Relaxed structures: Hf2ZrTiO8

A uniaxial stress strained Hf2ZrTiO8 along [100]. Positive strain is tensile. Indices refer to the conventional cell of the ordered crystal (Cmm2). On the tetragonal axes of the simpler crystal in which Ti and Zr aren't told apart, [100] is of the type <110>. The atoms and the rest of the lattice relaxed, so that the only stress is the imposed one.

Hf2ZrTiO8 (Cmm2), -1% uniaxial strain along [100], relaxed in PBE (VASP):
{"group": "Cmm2", "cell": {"a": 6.731, "b": 6.816, "c": 6.377}, "sites": [["Hf", "2a", 0, 0, 0.9961], ["Hf", "2b", 0, 0.5, 0.2485], ["O", "4d", 0.1946, 0, 0.2479], ["O", "4d", 0.2043, 0, 0.7522], ["O", "4e", 0, 0.3088, 0.9896], ["O", "4e", 0, 0.3108, 0.5108], ["Ti", "2b", 0, 0.5, 0.7499], ["Zr", "2a", 0, 0, 0.5044]]}

Hf2ZrTiO8 (Cmm2), -2% uniaxial strain along [100], relaxed in PBE (VASP):
{"group": "Cmm2", "cell": {"a": 6.663, "b": 6.811, "c": 6.403}, "sites": [["Hf", "2a", 0, 0, 0.9961], ["Hf", "2b", 0, 0.5, 0.2482], ["O", "4d", 0.194, 0, 0.248], ["O", "4d", 0.2043, 0, 0.7523], ["O", "4e", 0, 0.3087, 0.9899], ["O", "4e", 0, 0.3107, 0.5106], ["Ti", "2b", 0, 0.5, 0.7496], ["Zr", "2a", 0, 0, 0.5045]]}

Hf2ZrTiO8 (Cmm2), -3% uniaxial strain along [100], relaxed in PBE (VASP):
{"group": "Cmm2", "cell": {"a": 6.595, "b": 6.806, "c": 6.432}, "sites": [["Hf", "2a", 0, 0, 0.9965], ["Hf", "2b", 0, 0.5, 0.2457], ["O", "4d", 0.1932, 0, 0.2488], ["O", "4d", 0.2042, 0, 0.7528], ["O", "4e", 0, 0.3084, 0.9906], ["O", "4e", 0, 0.3109, 0.5108], ["Ti", "2b", 0, 0.5, 0.7469], ["Zr", "2a", 0, 0, 0.5049]]}

Hf2ZrTiO8 (Cmm2), -3% uniaxial strain along [100], other dimensions held, relaxed in PBE (VASP):
{"group": "Cmm2", "cell": {"a": 6.595, "b": 6.821, "c": 6.353}, "sites": [["Hf", "2a", 0, 0, 0.9961], ["Hf", "2b", 0, 0.5, 0.2481], ["O", "4d", 0.1939, 0, 0.2482], ["O", "4d", 0.2049, 0, 0.7523], ["O", "4e", 0, 0.308, 0.9899], ["O", "4e", 0, 0.3102, 0.5106], ["Ti", "2b", 0, 0.5, 0.7494], ["Zr", "2a", 0, 0, 0.5044]]}
